Relaxed structures: Sr3Au2Al7

In Sr3Au2Al7, one Al atom in 21 (7-fold site) was replaced by In, Sn or Hg. All runs used one cell of 36 atoms, in which the atoms and the lattice relaxed.

Sr3Au2Al7 (C2/m), relaxed in r2SCAN:
{"group": "C2/m", "cell": {"a": 10.032, "b": 5.792, "c": 9.581, "beta": 110.34}, "sites": [["Al", "2d", 0, 0.5, 0.5], ["Al", "4i", 0.082, 0.5, 0.2357], ["Al", "8j", 0.1731, 0.2447, 0.7642], ["Au", "4i", 0.1638, 0.5, 0.9905], ["Sr", "2a", 0, 0, 0], ["Sr", "4i", 0.1435, 0, 0.4313]]}

Sr3Au2Al7 (C2/m), relaxed in PBEsol:
{"group": "C2/m", "cell": {"a": 9.968, "b": 5.755, "c": 9.509, "beta": 110.36}, "sites": [["Al", "2d", 0, 0.5, 0.5], ["Al", "4i", 0.082, 0.5, 0.2363], ["Al", "8j", 0.1727, 0.2449, 0.7634], ["Au", "4i", 0.1641, 0.5, 0.9915], ["Sr", "2a", 0, 0, 0], ["Sr", "4i", 0.1436, 0, 0.4314]]}

In substituting for Al (7-fold site) in Sr3Au2Al7 (C2/m), 1 in 21, relaxed in r2SCAN:
36
Lattice="-2.9161 1.6836 9.0061 8.7513 -5.0526 0.0013 8.7209 5 0.0007" pbc="T T T"
Sr 5.832 -0.007 0.002
Sr 11.649 -0.035 0.003
Sr 8.716 4.988 0.002
Au 2.928 -1.682 0.095
Au 8.744 -1.712 0.096
Au 14.48 -1.67 0.131
Al 10.227 -2.569 2.125
Al 4.411 -2.537 2.125
Al 7.261 -2.549 2.127
Al 2.911 0.022 2.126
Al 8.73 -0.007 2.137
Al 14.57 0.013 2.135
Al 4.316 2.463 2.134
Al 7.31 2.47 2.083
Al 10.165 2.479 2.137
Sr 0.001 0 3.884
Sr 5.824 -0.018 3.884
Sr 11.637 -0.029 3.862
Al 5.853 3.311 4.424
Al 8.745 -1.7 4.507
Al 11.638 3.312 4.507
Sr 5.847 -3.353 5.114
Sr 2.9 1.648 5.114
Sr 8.726 1.652 5.116
In 4.317 4.197 6.817
Al 1.432 -0.816 6.892
Al 4.405 -0.829 6.889
Al 7.247 -0.85 6.893
Al 10.15 -0.824 6.886
Al -0.006 1.635 6.889
Al 5.856 1.592 6.89
Al 11.583 1.657 6.886
Al 7.343 4.168 6.89
Au 2.923 -1.672 8.928
Au 8.734 -1.713 8.929
Au 5.914 3.276 8.973

In substituting for Al (7-fold site) in Sr3Au2Al7 (C2/m), 1 in 21, relaxed in PBEsol:
36
Lattice="-2.8965 1.6723 8.9361 8.6937 -5.0193 0.0019 8.6633 4.9668 0.0009" pbc="T T T"
Sr 5.793 -0.006 0.002
Sr 11.571 -0.035 0.004
Sr 8.657 4.955 0.002
Au 2.906 -1.671 0.085
Au 8.686 -1.699 0.085
Au 14.384 -1.659 0.123
Al 10.158 -2.551 2.114
Al 4.38 -2.52 2.114
Al 7.215 -2.532 2.117
Al 2.892 0.02 2.116
Al 8.673 -0.008 2.128
Al 14.473 0.01 2.128
Al 4.29 2.449 2.126
Al 7.261 2.454 2.069
Al 10.099 2.462 2.128
Sr 11.561 -0.029 3.836
Sr 0.001 -0.001 3.853
Sr 5.787 -0.018 3.854
Al 5.82 3.286 4.402
Al 8.686 -1.691 4.473
Al 11.563 3.291 4.473
Sr 5.806 -3.332 5.076
Sr 2.881 1.639 5.075
Sr 8.672 1.639 5.076
Al 1.426 -0.809 6.832
Al 4.374 -0.825 6.829
Al 7.199 -0.849 6.833
Al 10.088 -0.817 6.828
Al -0.007 1.627 6.828
Al 5.818 1.587 6.826
Al 11.507 1.641 6.828
Al 7.29 4.136 6.826
In 4.289 4.169 6.762
Au 2.904 -1.661 8.868
Au 8.677 -1.702 8.869
Au 5.874 3.254 8.908

Sn substituting for Al (7-fold site) in Sr3Au2Al7 (C2/m), 1 in 21, relaxed in r2SCAN:
36
Lattice="-2.9311 1.6922 9.005 8.7691 -5.0628 -0.0104 8.7238 4.9844 -0.0052" pbc="T T T"
Sr 11.659 -0.051 -0.001
Sr 5.84 -0.009 -0.005
Sr 8.714 4.968 -0.005
Au 2.934 -1.683 0.085
Au 8.755 -1.726 0.08
Au 14.488 -1.684 0.138
Al 7.274 -2.557 2.118
Al 10.242 -2.579 2.11
Al 4.416 -2.544 2.115
Al 2.913 0.016 2.124
Al 8.739 -0.021 2.125
Al 14.586 -0.001 2.128
Al 4.311 2.453 2.138
Al 7.323 2.453 2.085
Al 10.173 2.464 2.125
Sr 11.646 -0.043 3.848
Sr 0.006 0.002 3.877
Sr 5.832 -0.032 3.872
Al 5.878 3.287 4.394
Al 2.924 -1.686 4.504
Al 8.753 -1.716 4.499
Sr 8.729 1.641 5.105
Sr 14.566 1.609 5.112
Sr 2.906 1.665 5.122
Sn 4.293 4.202 6.821
Al 7.239 -0.872 6.881
Al 1.437 -0.797 6.886
Al 4.401 -0.832 6.873
Al 10.134 -0.816 6.871
Al -0.017 1.641 6.878
Al 5.867 1.582 6.871
Al 11.56 1.653 6.871
Al 7.349 4.149 6.871
Au 2.925 -1.669 8.918
Au 8.739 -1.724 8.913
Au 5.913 3.267 8.962

Sn substituting for Al (7-fold site) in Sr3Au2Al7 (C2/m), 1 in 21, relaxed in PBEsol:
36
Lattice="-2.9102 1.6802 8.9348 8.7101 -5.0288 -0.0088 8.6666 4.9534 -0.0044" pbc="T T T"
Sr 5.8 -0.007 -0.004
Sr 11.583 -0.049 0.001
Sr 8.655 4.937 -0.004
Au 2.911 -1.672 0.076
Au 8.696 -1.71 0.072
Au 14.39 -1.67 0.128
Al 10.172 -2.56 2.1
Al 4.385 -2.526 2.104
Al 7.226 -2.539 2.11
Al 2.894 0.015 2.114
Al 8.682 -0.02 2.117
Al 14.489 -0.003 2.122
Al 4.286 2.439 2.131
Al 7.272 2.44 2.069
Al 10.107 2.448 2.117
Sr 0.005 0.001 3.847
Sr 5.794 -0.03 3.842
Sr 11.569 -0.041 3.822
Al 5.844 3.264 4.375
Al 2.906 -1.673 4.467
Al 8.694 -1.705 4.463
Sr 8.675 1.629 5.065
Sr 14.469 1.601 5.074
Sr 2.887 1.655 5.083
Al 7.192 -0.87 6.823
Al 1.431 -0.79 6.827
Al 4.371 -0.827 6.813
Al 10.072 -0.809 6.815
Al -0.016 1.632 6.818
Al 5.829 1.576 6.808
Al 11.486 1.639 6.815
Al 7.299 4.121 6.808
Sn 4.269 4.173 6.767
Au 2.906 -1.658 8.858
Au 8.681 -1.713 8.853
Au 5.876 3.246 8.897

Hg substituting for Al (7-fold site) in Sr3Au2Al7 (C2/m), 1 in 21, relaxed in r2SCAN:
36
Lattice="-2.9069 1.6783 9.0112 8.7335 -5.0423 0.0056 8.7012 4.9863 0.0028" pbc="T T T"
Sr 11.622 -0.037 0.005
Au 2.919 -1.675 0.1
Au 8.722 -1.709 0.103
Au 14.456 -1.673 0.125
Al 10.208 -2.567 2.13
Al 4.405 -2.533 2.128
Al 7.248 -2.547 2.136
Al 2.908 0.02 2.134
Al 8.713 -0.012 2.149
Al 14.542 0.003 2.14
Al 4.314 2.457 2.135
Al 7.288 2.465 2.086
Al 10.146 2.47 2.149
Sr -0.001 0 3.896
Sr 5.811 -0.018 3.899
Sr 11.615 -0.033 3.873
Al 5.834 3.305 4.449
Al 8.73 -1.694 4.523
Al 11.612 3.296 4.523
Sr 5.839 -3.347 5.121
Sr 2.896 1.641 5.119
Sr 8.706 1.647 5.12
Hg 4.303 4.189 6.712
Al 1.426 -0.821 6.902
Al 4.403 -0.829 6.902
Al 7.235 -0.843 6.905
Al 10.147 -0.819 6.897
Al -0.003 1.626 6.899
Al 5.843 1.609 6.903
Al 11.562 1.632 6.897
Al 7.307 4.145 6.903
Au 2.923 -1.677 8.938
Au 8.725 -1.711 8.94
Sr 2.922 1.681 9.009
Au 5.902 3.266 8.994
Sr 5.785 6.639 9.009

Hg substituting for Al (7-fold site) in Sr3Au2Al7 (C2/m), 1 in 21, relaxed in PBEsol:
36
Lattice="-2.8852 1.6658 8.9419 8.6712 -5.0063 0.0068 8.6429 4.9572 0.0034" pbc="T T T"
Sr 11.541 -0.032 0.007
Au 2.895 -1.664 0.088
Au 8.66 -1.692 0.091
Au 14.361 -1.66 0.121
Al 4.371 -2.514 2.116
Al 7.198 -2.528 2.126
Al 10.134 -2.545 2.119
Al 2.889 0.02 2.122
Al 8.653 -0.008 2.139
Al 14.44 0.005 2.134
Al 4.287 2.445 2.127
Al 7.239 2.452 2.078
Al 10.077 2.457 2.139
Sr 11.535 -0.028 3.846
Sr 0 -0.001 3.864
Sr 5.772 -0.016 3.867
Al 5.796 3.285 4.429
Al 8.67 -1.681 4.49
Al 11.534 3.28 4.49
Sr 5.796 -3.323 5.083
Sr 2.876 1.632 5.079
Sr 8.649 1.638 5.083
Hg 4.279 4.161 6.669
Al 1.42 -0.814 6.843
Al 4.368 -0.824 6.841
Al 7.186 -0.839 6.846
Al 10.088 -0.811 6.841
Al -0.002 1.619 6.838
Al 5.799 1.608 6.841
Al 11.49 1.617 6.841
Al 7.25 4.122 6.841
Au 2.903 -1.668 8.876
Au 8.667 -1.696 8.88
Sr 2.902 1.67 8.942
Au 5.856 3.25 8.931
Sr 5.748 6.599 8.942
